Relaxed structures: CrFe4Rh

One point defect at a time was put into CrFe4Rh: Rh-on-Cr antisite; Fe vacancy; Fe-on-Rh antisite. The perfect cell has 24 atoms. Its lattice was held, and the atoms relaxed.

A neutral Rh-on-Cr antisite in CrFe4Rh (F-43m), 24-atom cell, spin-polarized, relaxed in PBEsol (doubtful):
{"group": "P-43m", "cell": {"a": 6.51}, "sites": [["Cr", "3c", 0, 0.5, 0.5], ["Fe", "4e", 0.3753, 0.3753, 0.3753], ["Fe", "12i", 0.1254, 0.1254, 0.3759], ["Rh", "1a", 0, 0, 0], ["Rh", "4e", 0.2509, 0.2509, 0.7491]]}

A neutral Rh-on-Cr antisite in CrFe4Rh (F-43m), 24-atom cell, spin-polarized, relaxed in r2SCAN (doubtful):
{"group": "P-43m", "cell": {"a": 6.785}, "sites": [["Cr", "3c", 0, 0.5, 0.5], ["Fe", "4e", 0.3735, 0.3735, 0.3735], ["Fe", "12i", 0.1237, 0.1237, 0.3728], ["Rh", "1a", 0, 0, 0], ["Rh", "4e", 0.2577, 0.2577, 0.7423]]}

A neutral Fe vacancy in CrFe4Rh (F-43m), 24-atom cell, spin-polarized, relaxed in PBEsol (doubtful):
{"group": "R3m", "cell": {"a": 9.206, "c": 11.276}, "sites": [["Cr", "3a", 0, 0, 0.9984], ["Cr", "9b", 0.0057, 0.5028, 0.0021], ["Fe", "9b", 0, 0.5, 0.6247], ["Fe", "9b", 0.0825, 0.1651, 0.7796], ["Fe", "9b", 0.1647, 0.0823, 0.4703], ["Fe", "18c", 0.0842, 0.417, 0.7917], ["Rh", "3a", 0, 0, 0.2534], ["Rh", "9b", 0.169, 0.338, 0.5811]]}

A neutral Fe vacancy in CrFe4Rh (F-43m), 24-atom cell, spin-polarized, relaxed in r2SCAN (doubtful):
{"group": "R3m", "cell": {"a": 9.595, "c": 11.751}, "sites": [["Cr", "3a", 0, 0, 0.9948], ["Cr", "9b", 0.0201, 0.51, 0.0043], ["Fe", "9b", 0.0036, 0.5018, 0.6263], ["Fe", "9b", 0.0833, 0.1666, 0.7665], ["Fe", "9b", 0.1668, 0.0834, 0.4779], ["Fe", "18c", 0.0012, 0.2511, 0.1263], ["Rh", "3a", 0, 0, 0.2562], ["Rh", "9b", 0.1756, 0.3511, 0.5805]]}

A neutral Fe-on-Rh antisite in CrFe4Rh (F-43m), 24-atom cell, spin-polarized, relaxed in PBEsol (doubtful):
{"group": "P-43m", "cell": {"a": 6.51}, "sites": [["Cr", "4e", 0.2487, 0.2487, 0.7513], ["Fe", "1b", 0.5, 0.5, 0.5], ["Fe", "4e", 0.1255, 0.1255, 0.1255], ["Fe", "12i", 0.1271, 0.3755, 0.3755], ["Rh", "3d", 0, 0, 0.5]]}

A neutral Fe-on-Rh antisite in CrFe4Rh (F-43m), 24-atom cell, spin-polarized, relaxed in r2SCAN (doubtful):
{"group": "P-43m", "cell": {"a": 6.785}, "sites": [["Cr", "4e", 0.2513, 0.2513, 0.7487], ["Fe", "1b", 0.5, 0.5, 0.5], ["Fe", "4e", 0.1243, 0.1243, 0.1243], ["Fe", "12i", 0.1265, 0.3766, 0.3766], ["Rh", "3d", 0, 0, 0.5]]}
